Relaxed structures: Cd3Zn2S3Se2

In Cd3Zn2S3Se2, every Zn atom was replaced by Mg or Hg. Each began in the structure of Cd3Zn2S3Se2, and the atoms and the lattice relaxed within its symmetry.

Cd3Zn2S3Se2 (R3m), relaxed in r2SCAN (our DFT code):
{"group": "R3m", "cell": {"a": 4.091, "c": 50.279}, "sites": [["Cd", "3a", 0, 0, 0.0016], ["Cd", "3a", 0, 0, 0.5997], ["Cd", "3a", 0, 0, 0.8006], ["S", "3a", 0, 0, 0.1519], ["S", "3a", 0, 0, 0.3528], ["S", "3a", 0, 0, 0.9512], ["Se", "3a", 0, 0, 0.547], ["Se", "3a", 0, 0, 0.7479], ["Zn", "3a", 0, 0, 0.1981], ["Zn", "3a", 0, 0, 0.399]]}

Cd3Mg2S3Se2 (R3m), relaxed in r2SCAN (our DFT code):
{"group": "R3m", "cell": {"a": 4.178, "c": 50.935}, "sites": [["Cd", "3a", 0, 0, 0.1992], ["Cd", "3a", 0, 0, 0.399], ["Cd", "3a", 0, 0, 0.9992], ["Mg", "3a", 0, 0, 0.6014], ["Mg", "3a", 0, 0, 0.8012], ["S", "3a", 0, 0, 0.0491], ["S", "3a", 0, 0, 0.6494], ["S", "3a", 0, 0, 0.8492], ["Se", "3a", 0, 0, 0.2512], ["Se", "3a", 0, 0, 0.4511]]}

Cd3Mg2S3Se2 (R3m), relaxed in PBEsol (VASP):
{"group": "R3m", "cell": {"a": 4.156, "c": 50.649}, "sites": [["Cd", "3a", 0, 0, 0.0007], ["Cd", "3a", 0, 0, 0.6012], ["Cd", "3a", 0, 0, 0.8009], ["Mg", "3a", 0, 0, 0.1988], ["Mg", "3a", 0, 0, 0.3985], ["S", "3a", 0, 0, 0.1506], ["S", "3a", 0, 0, 0.3503], ["S", "3a", 0, 0, 0.9509], ["Se", "3a", 0, 0, 0.5492], ["Se", "3a", 0, 0, 0.7489]]}

Cd3Hg2S3Se2 (R3m), relaxed in r2SCAN (our DFT code):
{"group": "R3m", "cell": {"a": 4.241, "c": 51.992}, "sites": [["Cd", "3a", 0, 0, 0], ["Cd", "3a", 0, 0, 0.6025], ["Cd", "3a", 0, 0, 0.8013], ["Hg", "3a", 0, 0, 0.1987], ["Hg", "3a", 0, 0, 0.3974], ["S", "3a", 0, 0, 0.1494], ["S", "3a", 0, 0, 0.3482], ["S", "3a", 0, 0, 0.9509], ["Se", "3a", 0, 0, 0.5514], ["Se", "3a", 0, 0, 0.7501]]}

Cd3Hg2S3Se2 (R3m), relaxed in PBEsol (VASP):
{"group": "R3m", "cell": {"a": 4.212, "c": 51.626}, "sites": [["Cd", "3a", 0, 0, 0.6026], ["Cd", "3a", 0, 0, 0.8014], ["Cd", "3a", 0, 0, 0], ["Hg", "3a", 0, 0, 0.1987], ["Hg", "3a", 0, 0, 0.3974], ["S", "3a", 0, 0, 0.1495], ["S", "3a", 0, 0, 0.3482], ["S", "3a", 0, 0, 0.9508], ["Se", "3a", 0, 0, 0.5514], ["Se", "3a", 0, 0, 0.7501]]}
